Relaxed structures: InAl2PAs2

Biaxial strain was applied to InAl2PAs2 in the (010) plane. Positive strain is tensile. Indices refer to the conventional cell of the ordered crystal (Imm2). The atoms and the rest of the lattice relaxed, so that the only stress is the imposed one.

InAl2PAs2 (Imm2), -2.4% biaxial strain in the (010) plane, relaxed in PBE (VASP):
{"group": "Imm2", "cell": {"a": 4.009, "b": 12.464, "c": 5.666}, "sites": [["Al", "4d", 0, 0.1637, 0.9924], ["As", "4d", 0, 0.3252, 0.7395], ["In", "2b", 0, 0.5, 0.0058], ["P", "2a", 0, 0, 0.7803]]}

InAl2PAs2 (Imm2), -1.2% biaxial strain in the (010) plane, relaxed in PBE (VASP):
{"group": "Imm2", "cell": {"a": 4.059, "b": 12.359, "c": 5.735}, "sites": [["Al", "4d", 0, 0.164, 0.9938], ["As", "4d", 0, 0.3253, 0.7378], ["In", "2b", 0, 0.5, 0.0082], ["P", "2a", 0, 0, 0.7785]]}

InAl2PAs2 (Imm2), +1.2% biaxial strain in the (010) plane, relaxed in PBE (VASP):
{"group": "Imm2", "cell": {"a": 4.157, "b": 12.18, "c": 5.875}, "sites": [["Al", "4d", 0, 0.1645, 0.004], ["As", "4d", 0, 0.3255, 0.265], ["In", "2b", 0, 0.5, 0.9876], ["P", "2a", 0, 0, 0.2243]]}

InAl2PAs2 (Imm2), +2.4% biaxial strain in the (010) plane, relaxed in PBE (VASP):
{"group": "Imm2", "cell": {"a": 4.207, "b": 12.105, "c": 5.944}, "sites": [["Al", "4d", 0, 0.1647, 0.0033], ["As", "4d", 0, 0.3256, 0.266], ["In", "2b", 0, 0.5, 0.986], ["P", "2a", 0, 0, 0.2254]]}

InAl2PAs2 (Imm2), +2.4% biaxial strain in the (010) plane, other dimensions held, relaxed in PBE (VASP):
{"group": "Imm2", "cell": {"a": 4.207, "b": 12.265, "c": 5.944}, "sites": [["Al", "4d", 0, 0.1645, 0.0042], ["As", "4d", 0, 0.3256, 0.2651], ["In", "2b", 0, 0.5, 0.9871], ["P", "2a", 0, 0, 0.2244]]}
